Computed properties of SrPt2Ge (R-3m)

This crystal was modelled from SrNi2Ge (R-3m) by replacing Ni by Pt.

How was it computed?
We optimised the atoms and lattice with plane-wave r2SCAN in VASP, keeping the symmetry. For comparison we relaxed it with PBEsol (GPAW) and the machine-learned potential PET-OMat-S.

Computing times, on virtual CPUs of a shared Intel Xeon server
Method | k-points | One run
r2SCAN (VASP) | 11×11×11 | not given
r2SCAN (GPAW) | 11×11×11 | 4.2 min on 8 CPUs
PBEsol (GPAW) | 11×11×11 | 3.9 min on 2 CPUs
TPSS (VASP) | 11×11×11 | not given
PET-OMat-S | n/a | under 1 s on 1 CPU
One run is the wall time to compute the 4-atom cell from scratch, at fixed geometry with those k-points, plus any analysis of its bands, orbitals and charges, which differs between methods.

The density of states is a broadened average over interpolated bands, and can be 20% or more from the value at the Fermi level itself.

Where are the atoms?
The crystal is trigonal, R-3m (No. 166, hexagonal axes), with a = 4.351 Å, c = 16.159 Å. Its sites are Pt 6c (0, 0, 0.1995); Ge 3b (0, 0, 1/2); Sr 3a (0, 0, 0).

What is known of its stability?
At 0 K, PET-OMat-S finds no imaginary vibration in a supercell of 32 atoms.

What does the calculation predict?
Property | r2SCAN | PBEsol | PET-OMat-S
Formation energy (eV/atom) | −0.781 | −0.687 | −0.735
Volume per atom (Å³) | 22.08 | 21.68 | 22.51
Bulk modulus (GPa) | n/a | n/a | 77
Density of states within 0.4 eV of E_F (states/eV per atom) | 0.41 | 0.44 | n/a

It has no band gap in r2SCAN, and the states at the Fermi level are mainly Pt d and Pt p.